Computed properties of Sc5Ga3N8 (P2/m)

The starting structure is that of ScN (Fm-3m), with 3/8 of the Sc replaced by Ga in one ordered arrangement.

How was it computed?
The geometry is from HSE06 (VASP, 520 eV cutoff) under symmetry constraints. Single-point runs followed with RPA@r2SCAN (VASP). Values from r2SCAN (VASP) and the machine-learned potential PET-OMat-S follow a separate relaxation.

Computing times, on virtual CPUs of a shared Intel Xeon server
Method | k-points | One run
HSE06 (VASP) | 3×3×3 | not given
r2SCAN (VASP) | 5×5×6 | not given
GLLB-SC (GPAW) | 5×5×6 | 6.3 min on 4 CPUs
mBEEF (VASP) | 5×5×6 | not given
DSH (VASP) | 3×3×3 | not given
RPA@r2SCAN (VASP) | n/a | not given
PET-OMat-S | n/a | under 1 s on 1 CPU
One run is the wall time to compute the 16-atom cell from scratch, at fixed geometry with those k-points, plus any analysis of its bands, orbitals and charges, which differs between methods. One run of DSH (VASP) leaves out the run for its permittivity. Semilocal runs correct the energies, forces and stresses of HSE06 (VASP) for a coarse k-mesh, and a single run's time leaves them out. The RPA's time for a cell covers about twenty starts of its program, on the primitive cell and several k-meshes, which count as one run.

The RPA's numerical error is about 5 meV per atom in a crystal with a clear gap and 15 in one without, or at times three times that, so it doesn't resolve smaller differences. The HSE06 k-mesh is coarse, which can put its gap about 0.05 eV off.

What does the calculation predict?
Property | Method and value
Band gap (eV) | HSE06 gives 2.17, r2SCAN gives 1.44
Formation energy (eV/atom) | HSE06 gives −1.323, r2SCAN gives −1.411, RPA@r2SCAN gives −1.326, PET-OMat-S gives −1.205
Volume per atom (Å³) | HSE06 gives 10.65, r2SCAN gives 10.74, PET-OMat-S gives 10.93
Bulk modulus (GPa) | PET-OMat-S gives 196
Harmonic-mean hole mass (m_e) | r2SCAN gives 0.53

In HSE06 the gap is direct; the valence edge is mainly N p; the conduction edge is mainly Sc d.

What is known of its stability?
At 0 K, PET-OMat-S finds no imaginary vibration in a supercell of 64 atoms. In RPA@r2SCAN (VASP), at the HSE06 geometry, another ordering, of space group Cmm2, lies 5 meV/atom lower.

Where are the atoms?
The crystal is monoclinic, P2/m (No. 10), with a = 5.354 Å, b = 6.247 Å, c = 5.413 Å, β = 109.8°. Its sites are N 4o (0.747, 0.253, 0.249), 2n (0.265, 1/2, 0.254), 2m (0.255, 0, 0.255); Sc 2i (0, 0.252, 0), 1f (0, 1/2, 1/2), 1d (1/2, 0, 0), 1c (0, 0, 1/2); Ga 2l (1/2, 0.252, 1/2), 1e (1/2, 1/2, 0). Sc has 6 N at 2.19 to 2.25 Å; Ga has 6 N at 2.15 to 2.19 Å.